Relaxed structures: Mg2SnSiN4

One point defect at a time was put into Mg2SnSiN4: Mg-on-Sn antisite; Si-on-Sn antisite. The perfect cell has 32 atoms. Its lattice was held, and the atoms relaxed.

A neutral Mg-on-Sn antisite in Mg2SnSiN4 (I-4), 32-atom cell, spin-polarized, relaxed in PBEsol (VASP):
{"group": "I-4", "cell": {"a": 6.662, "c": 17.598}, "sites": [["Mg", "2a", 0, 0, 0], ["Mg", "4e", 0, 0, 0.2498], ["Mg", "4f", 0, 0.5, 0.0001], ["Mg", "8g", 0.2444, 0.7534, 0.1232], ["N", "8g", 0.0277, 0.2505, 0.6812], ["N", "8g", 0.0298, 0.7515, 0.4308], ["N", "8g", 0.0325, 0.7493, 0.9301], ["N", "8g", 0.0334, 0.2514, 0.1818], ["Si", "8g", 0.2484, 0.251, 0.6246], ["Sn", "2b", 0, 0, 0.5], ["Sn", "2c", 0, 0.5, 0.25], ["Sn", "2d", 0, 0.5, 0.75]]}

A neutral Si-on-Sn antisite in Mg2SnSiN4 (I-4), 32-atom cell, relaxed in PBEsol (VASP):
{"group": "I-4", "cell": {"a": 6.662, "c": 17.598}, "sites": [["Mg", "4e", 0, 0, 0.2569], ["Mg", "4f", 0, 0.5, 0.5017], ["Mg", "8g", 0.2405, 0.7572, 0.1203], ["N", "8g", 0.0298, 0.7486, 0.432], ["N", "8g", 0.0308, 0.2466, 0.1828], ["N", "8g", 0.0315, 0.2608, 0.6749], ["N", "8g", 0.0349, 0.7827, 0.9412], ["Si", "2a", 0, 0, 0], ["Si", "8g", 0.2414, 0.2454, 0.1213], ["Sn", "2b", 0, 0, 0.5], ["Sn", "2c", 0, 0.5, 0.25], ["Sn", "2d", 0, 0.5, 0.75]]}
